Relaxed structures: Ta3Nb2

In Ta3Nb2, one Ta atom in 15 (site 2 of 2) was replaced by Mo, Hf or Pb. All runs used one cell of 25 atoms, in which the atoms and the lattice relaxed.

Ta3Nb2 (C2/m), relaxed in SCAN (VASP):
{"group": "C2/m", "cell": {"a": 10.36, "b": 3.275, "c": 7.329, "beta": 134.78}, "sites": [["Nb", "4i", 0.2019, 0, 0.6009], ["Ta", "2a", 0, 0, 0], ["Ta", "4i", 0.102, 0.5, 0.7994]]}

Mo substituting for Ta (site 2 of 2) in Ta3Nb2 (C2/m), 1 in 15, relaxed in LDA (Quantum ESPRESSO):
{"group": "C2/m", "cell": {"a": 10.24, "b": 16.224, "c": 7.235, "beta": 134.81}, "sites": [["Mo", "2a", 0, 0, 0], ["Nb", "4i", 0.2024, 0, 0.6045], ["Nb", "8j", 0.2015, 0.1995, 0.6], ["Nb", "8j", 0.2064, 0.4011, 0.6059], ["Ta", "4g", 0, 0.2016, 0], ["Ta", "4g", 0, 0.3999, 0], ["Ta", "4i", 0.0975, 0.5, 0.7939], ["Ta", "8j", 0.0999, 0.0986, 0.8015], ["Ta", "8j", 0.1015, 0.3003, 0.7964]]}

Hf substituting for Ta (site 2 of 2) in Ta3Nb2 (C2/m), 1 in 15, relaxed in LDA (Quantum ESPRESSO):
{"group": "C2/m", "cell": {"a": 10.265, "b": 16.302, "c": 7.268, "beta": 134.77}, "sites": [["Hf", "2a", 0, 0, 0], ["Nb", "4i", 0.2026, 0, 0.5993], ["Nb", "8j", 0.1981, 0.399, 0.5949], ["Nb", "8j", 0.203, 0.2006, 0.5997], ["Ta", "4g", 0, 0.1995, 0], ["Ta", "4g", 0, 0.4, 0], ["Ta", "4i", 0.1025, 0.5, 0.7985], ["Ta", "8j", 0.1025, 0.2998, 0.7986], ["Ta", "8j", 0.1026, 0.1013, 0.7928]]}

Pb substituting for Ta (site 2 of 2) in Ta3Nb2 (C2/m), 1 in 15, relaxed in LDA (Quantum ESPRESSO):
{"group": "C2/m", "cell": {"a": 10.292, "b": 16.292, "c": 7.274, "beta": 134.64}, "sites": [["Nb", "4i", 0.2013, 0, 0.5985], ["Nb", "8j", 0.1906, 0.3981, 0.5869], ["Nb", "8j", 0.2038, 0.2018, 0.598], ["Pb", "2a", 0, 0, 0], ["Ta", "4g", 0, 0.1998, 0], ["Ta", "4g", 0, 0.4011, 0], ["Ta", "4i", 0.1004, 0.5, 0.798], ["Ta", "8j", 0.1033, 0.1024, 0.7865], ["Ta", "8j", 0.1057, 0.2991, 0.8045]]}

Pb substituting for Ta (site 2 of 2) in Ta3Nb2 (C2/m), 1 in 15, relaxed in SCAN (VASP):
{"group": "C2/m", "cell": {"a": 10.39, "b": 16.45, "c": 7.333, "beta": 134.55}, "sites": [["Nb", "4i", 0.2006, 0, 0.5983], ["Nb", "8j", 0.1898, 0.3981, 0.5876], ["Nb", "8j", 0.2035, 0.2017, 0.598], ["Pb", "2a", 0, 0, 0], ["Ta", "4g", 0, 0.2001, 0], ["Ta", "4g", 0, 0.4013, 0], ["Ta", "4i", 0.1, 0.5, 0.7991], ["Ta", "8j", 0.1051, 0.1028, 0.7879], ["Ta", "8j", 0.1064, 0.299, 0.8068]]}
